Relaxed structures: MgY2Ag

In MgY2Ag, every Ag atom was replaced by Li, Cu or Cd. Each began in the structure of MgY2Ag, and the atoms and the lattice relaxed within its symmetry.

MgY2Ag (P4mm), relaxed in AM05 (VASP):
{"group": "P4mm", "cell": {"a": 3.636, "c": 7.483}, "sites": [["Ag", "1b", 0.5, 0.5, 0.7615], ["Mg", "1a", 0, 0, 0.5732], ["Y", "1a", 0, 0, 0.9998], ["Y", "1b", 0.5, 0.5, 0.3066]]}

MgY2Ag (P4mm), relaxed in N12 (VASP):
{"group": "P4mm", "cell": {"a": 3.641, "c": 7.542}, "sites": [["Ag", "1b", 0.5, 0.5, 0.7597], ["Mg", "1a", 0, 0, 0.572], ["Y", "1a", 0, 0, 0.9975], ["Y", "1b", 0.5, 0.5, 0.3119]]}

MgY2Ag (P4mm), relaxed in LAK (VASP):
{"group": "P4mm", "cell": {"a": 3.818, "c": 7.435}, "sites": [["Ag", "1b", 0.5, 0.5, 0.7618], ["Mg", "1a", 0, 0, 0.5634], ["Y", "1a", 0, 0, 0.0044], ["Y", "1b", 0.5, 0.5, 0.3116]]}

MgY2Li (P4mm), relaxed in PBEsol (our DFT code):
{"group": "P4mm", "cell": {"a": 3.678, "c": 7.661}, "sites": [["Li", "1b", 0.5, 0.5, 0.7555], ["Mg", "1a", 0, 0, 0.5668], ["Y", "1a", 0, 0, 0.013], ["Y", "1b", 0.5, 0.5, 0.3059]]}

MgY2Li (P4mm), relaxed in AM05 (VASP):
{"group": "P4mm", "cell": {"a": 3.696, "c": 7.66}, "sites": [["Li", "1b", 0.5, 0.5, 0.7557], ["Mg", "1a", 0, 0, 0.566], ["Y", "1a", 0, 0, 0.0132], ["Y", "1b", 0.5, 0.5, 0.3062]]}

MgY2Li (P4mm), relaxed in LAK (VASP):
{"group": "P4mm", "cell": {"a": 3.829, "c": 7.632}, "sites": [["Li", "1b", 0.5, 0.5, 0.7572], ["Mg", "1a", 0, 0, 0.5632], ["Y", "1a", 0, 0, 0.0104], ["Y", "1b", 0.5, 0.5, 0.3104]]}

MgY2Cu (P4mm), relaxed in PBEsol (our DFT code):
{"group": "P4mm", "cell": {"a": 3.31, "c": 8.52}, "sites": [["Cu", "1b", 0.5, 0.5, 0.7688], ["Mg", "1a", 0, 0, 0.5937], ["Y", "1a", 0, 0, 0.9777], ["Y", "1b", 0.5, 0.5, 0.3009]]}

MgY2Cu (P4mm), relaxed in AM05 (VASP):
{"group": "P4mm", "cell": {"a": 3.326, "c": 8.507}, "sites": [["Cu", "1b", 0.5, 0.5, 0.7683], ["Mg", "1a", 0, 0, 0.5933], ["Y", "1a", 0, 0, 0.9782], ["Y", "1b", 0.5, 0.5, 0.3014]]}

MgY2Cu (P4mm), relaxed in N12 (VASP):
{"group": "P4mm", "cell": {"a": 3.376, "c": 8.328}, "sites": [["Cu", "1b", 0.5, 0.5, 0.7602], ["Mg", "1a", 0, 0, 0.592], ["Y", "1a", 0, 0, 0.9792], ["Y", "1b", 0.5, 0.5, 0.3097]]}

MgY2Cu (P4mm), relaxed in LAK (VASP):
{"group": "P4mm", "cell": {"a": 3.427, "c": 8.691}, "sites": [["Cu", "1b", 0.5, 0.5, 0.7616], ["Mg", "1a", 0, 0, 0.594], ["Y", "1a", 0, 0, 0.974], ["Y", "1b", 0.5, 0.5, 0.3115]]}

MgY2Cd (P4mm), relaxed in PBEsol (our DFT code):
{"group": "P4mm", "cell": {"a": 3.398, "c": 8.998}, "sites": [["Cd", "1b", 0.5, 0.5, 0.7686], ["Mg", "1a", 0, 0, 0.5651], ["Y", "1a", 0, 0, 0.0086], ["Y", "1b", 0.5, 0.5, 0.2989]]}

MgY2Cd (P4mm), relaxed in AM05 (VASP):
{"group": "P4mm", "cell": {"a": 3.405, "c": 9.023}, "sites": [["Cd", "1b", 0.5, 0.5, 0.7686], ["Mg", "1a", 0, 0, 0.5648], ["Y", "1a", 0, 0, 0.0088], ["Y", "1b", 0.5, 0.5, 0.299]]}

MgY2Cd (P4mm), relaxed in N12 (VASP):
{"group": "P4mm", "cell": {"a": 3.427, "c": 8.946}, "sites": [["Cd", "1b", 0.5, 0.5, 0.763], ["Mg", "1a", 0, 0, 0.5652], ["Y", "1a", 0, 0, 0.0068], ["Y", "1b", 0.5, 0.5, 0.3061]]}

MgY2Cd (P4mm), relaxed in LAK (VASP):
{"group": "P4mm", "cell": {"a": 3.523, "c": 9.169}, "sites": [["Cd", "1b", 0.5, 0.5, 0.7612], ["Mg", "1a", 0, 0, 0.5667], ["Y", "1a", 0, 0, 0.0056], ["Y", "1b", 0.5, 0.5, 0.3077]]}

MgY2Cu (P4mm), held on the lattice of MgY2Ag, spin-polarized, relaxed in r2SCAN (our DFT code):
{"group": "P4mm", "cell": {"a": 3.703, "c": 7.492}, "sites": [["Cu", "1b", 0.5, 0.5, 0.768], ["Mg", "1a", 0, 0, 0.5785], ["Y", "1a", 0, 0, 0.9852], ["Y", "1b", 0.5, 0.5, 0.3094]]}

MgY2Cu (P4mm), held on the lattice of MgY2Ag, spin-polarized, relaxed in PBEsol (our DFT code):
{"group": "P4mm", "cell": {"a": 3.623, "c": 7.49}, "sites": [["Cu", "1b", 0.5, 0.5, 0.7674], ["Mg", "1a", 0, 0, 0.5802], ["Y", "1a", 0, 0, 0.9864], ["Y", "1b", 0.5, 0.5, 0.3071]]}

MgY2Cu (P4mm), held on the lattice of MgY2Ag, spin-polarized, relaxed in AM05 (VASP) (doubtful):
{"group": "P4mm", "cell": {"a": 3.635, "c": 7.483}, "sites": [["Cu", "1b", 0.5, 0.5, 0.7668], ["Mg", "1a", 0, 0, 0.5792], ["Y", "1a", 0, 0, 0.9878], ["Y", "1b", 0.5, 0.5, 0.3073]]}

MgY2Cu (P4mm), held on the lattice of MgY2Ag, spin-polarized, relaxed in N12 (VASP) (doubtful):
{"group": "P4mm", "cell": {"a": 3.64, "c": 7.545}, "sites": [["Cu", "1b", 0.5, 0.5, 0.7607], ["Mg", "1a", 0, 0, 0.5788], ["Y", "1a", 0, 0, 0.9877], ["Y", "1b", 0.5, 0.5, 0.3139]]}

MgY2Cu (P4mm), held on the lattice of MgY2Ag, spin-polarized, relaxed in LAK (VASP) (doubtful):
{"group": "P4mm", "cell": {"a": 3.818, "c": 7.432}, "sites": [["Cu", "1b", 0.5, 0.5, 0.7596], ["Mg", "1a", 0, 0, 0.572], ["Y", "1a", 0, 0, 0.9922], ["Y", "1b", 0.5, 0.5, 0.3173]]}
